Relaxed structures: AgHg2BSe4

In AgHg2BSe4, one Ag atom in 4 was replaced by Mg, K or Au. All runs used one cell of 32 atoms, in which the atoms and the lattice relaxed.

Mg substituting for Ag in AgHg2BSe4 (I-4), 1 in 4, relaxed in r2SCAN:
{"group": "I-4", "cell": {"a": 8.377, "c": 22.192}, "sites": [["Ag", "2b", 0, 0, 0.5], ["Ag", "2c", 0, 0.5, 0.25], ["Ag", "2d", 0, 0.5, 0.75], ["B", "8g", 0.2467, 0.2493, 0.1235], ["Hg", "4e", 0, 0, 0.2519], ["Hg", "4f", 0, 0.5, 0.0029], ["Hg", "8g", 0.2426, 0.2492, 0.3703], ["Mg", "2a", 0, 0, 0], ["Se", "8g", 0.0451, 0.7552, 0.9308], ["Se", "8g", 0.0498, 0.2524, 0.18], ["Se", "8g", 0.0502, 0.7552, 0.4298], ["Se", "8g", 0.0523, 0.2567, 0.6786]]}

Mg substituting for Ag in AgHg2BSe4 (I-4), 1 in 4, relaxed in PBEsol:
{"group": "I-4", "cell": {"a": 8.295, "c": 22.036}, "sites": [["Ag", "2b", 0, 0, 0.5], ["Ag", "2c", 0, 0.5, 0.25], ["Ag", "2d", 0, 0.5, 0.75], ["B", "8g", 0.2481, 0.2498, 0.1241], ["Hg", "4e", 0, 0, 0.2513], ["Hg", "4f", 0, 0.5, 0.0033], ["Hg", "8g", 0.2437, 0.2499, 0.3712], ["Mg", "2a", 0, 0, 0], ["Se", "8g", 0.0445, 0.7536, 0.9302], ["Se", "8g", 0.049, 0.757, 0.4298], ["Se", "8g", 0.0494, 0.254, 0.1803], ["Se", "8g", 0.05, 0.2571, 0.6794]]}

K substituting for Ag in AgHg2BSe4 (I-4), 1 in 4, relaxed in r2SCAN:
{"group": "I-4", "cell": {"a": 8.226, "c": 23.509}, "sites": [["Ag", "2b", 0, 0, 0.5], ["Ag", "2c", 0, 0.5, 0.25], ["Ag", "2d", 0, 0.5, 0.75], ["B", "8g", 0.2408, 0.2458, 0.6285], ["Hg", "4e", 0, 0, 0.2417], ["Hg", "4f", 0, 0.5, 0.0012], ["Hg", "8g", 0.2419, 0.7545, 0.6282], ["K", "2a", 0, 0, 0], ["Se", "8g", 0.0453, 0.2439, 0.6845], ["Se", "8g", 0.0465, 0.7574, 0.4278], ["Se", "8g", 0.0479, 0.2604, 0.1778], ["Se", "8g", 0.048, 0.7313, 0.9202]]}

K substituting for Ag in AgHg2BSe4 (I-4), 1 in 4, relaxed in PBEsol:
{"group": "I-4", "cell": {"a": 8.153, "c": 23.289}, "sites": [["Ag", "2b", 0, 0, 0.5], ["Ag", "2c", 0, 0.5, 0.25], ["Ag", "2d", 0, 0.5, 0.75], ["B", "8g", 0.2393, 0.2449, 0.6288], ["Hg", "4e", 0, 0, 0.2418], ["Hg", "4f", 0, 0.5, 0.0015], ["Hg", "8g", 0.2439, 0.7535, 0.6281], ["K", "2a", 0, 0, 0], ["Se", "8g", 0.0432, 0.2452, 0.6851], ["Se", "8g", 0.0452, 0.7591, 0.4281], ["Se", "8g", 0.0481, 0.262, 0.1782], ["Se", "8g", 0.0482, 0.731, 0.9204]]}

Au substituting for Ag in AgHg2BSe4 (I-4), 1 in 4, relaxed in r2SCAN:
{"group": "I-4", "cell": {"a": 8.231, "c": 22.779}, "sites": [["Ag", "2b", 0, 0, 0.5], ["Ag", "2c", 0, 0.5, 0.25], ["Ag", "2d", 0, 0.5, 0.75], ["Au", "2a", 0, 0, 0], ["B", "8g", 0.2479, 0.2494, 0.1246], ["Hg", "4e", 0, 0, 0.2511], ["Hg", "4f", 0, 0.5, 0.5003], ["Hg", "8g", 0.248, 0.2505, 0.3747], ["Se", "8g", 0.0446, 0.7564, 0.9294], ["Se", "8g", 0.0461, 0.2537, 0.1792], ["Se", "8g", 0.0476, 0.7538, 0.4294], ["Se", "8g", 0.0478, 0.2557, 0.6784]]}

Au substituting for Ag in AgHg2BSe4 (I-4), 1 in 4, relaxed in PBEsol:
{"group": "I-4", "cell": {"a": 8.166, "c": 22.524}, "sites": [["Ag", "2b", 0, 0, 0.5], ["Ag", "2c", 0, 0.5, 0.25], ["Ag", "2d", 0, 0.5, 0.75], ["Au", "2a", 0, 0, 0], ["B", "8g", 0.2482, 0.2494, 0.1246], ["Hg", "4e", 0, 0, 0.2508], ["Hg", "4f", 0, 0.5, 0.5001], ["Hg", "8g", 0.2481, 0.2501, 0.3746], ["Se", "8g", 0.0439, 0.757, 0.9297], ["Se", "8g", 0.0454, 0.255, 0.1796], ["Se", "8g", 0.0468, 0.7553, 0.4297], ["Se", "8g", 0.0471, 0.2567, 0.679]]}
